Computed properties of BeCdGeS4 (I-4)

This crystal was built from BeCdGeO4 (I-4) by replacing O by S.

We optimised the atoms and lattice with plane-wave r2SCAN in our DFT code, keeping the symmetry. For comparison we relaxed it with the hybrid HSE06 (VASP) and PBEsol (our DFT code).

Computing times, on virtual CPUs of a shared AMD EPYC server
Method | k-points | One run
r2SCAN (our DFT code) | 8×8×8 | 73 s on 1 CPU
PBEsol (our DFT code) | 8×8×8 | 58 s on 1 CPU
r2SCAN+D3(BJ) (our DFT code) | 8×8×8 | 52 s on 1 CPU
SCAN0 (VASP) | 3×3×3 | not given
HSE06 (VASP) | 3×3×3 | not given
One run is the wall time to compute the 7-atom cell from scratch, at fixed geometry with those k-points, plus any analysis of its bands, orbitals and charges, which differs between methods. Semilocal runs correct the energies, forces and stresses of SCAN0 (VASP) and HSE06 (VASP) for a coarse k-mesh, and a single run's time leaves them out.

The formation energy's elemental references include the S8 molecule. The HSE06 k-mesh is coarse, which can put its gap about 0.05 eV off.

The crystal is tetragonal, I-4 (No. 82), with a = 5.515 Å, c = 9.651 Å. Its sites are Be 2d (1/2, 0, 1/4); S 8g (0.290, 0.259, 0.142); Ge 2b (0, 0, 1/2); Cd 2a (0, 0, 0). Be has 4 S at 2.12 Å; Cd has 4 S at 2.54 Å; Ge has 4 S at 2.23 Å.

Property | Method and value
Band gap (eV) | r2SCAN gives 2.70, HSE06 gives 3.36, PBEsol gives 2.14
Formation energy (eV/atom) | r2SCAN gives −0.755, HSE06 gives −0.686, PBEsol gives −0.636
Volume per atom (Å³) | r2SCAN gives 20.96, HSE06 gives 21.02, PBEsol gives 20.35
Mean static permittivity | r2SCAN gives 9.0, PBEsol gives 9.7
Bulk modulus (GPa) | PBEsol gives 50
Harmonic-mean electron mass (m_e) | r2SCAN gives 0.254, HSE06 gives 0.249, PBEsol gives 0.236

In r2SCAN the gap is direct; the valence edge is mainly S p. SCAN0 typically makes a semiconductor's gap 0.7 eV too wide. The hybrid SCAN0 in the program VASP disagrees on the band gap, giving 4.35 eV.

At 0 K, r2SCAN finds no imaginary vibration at the zone centre.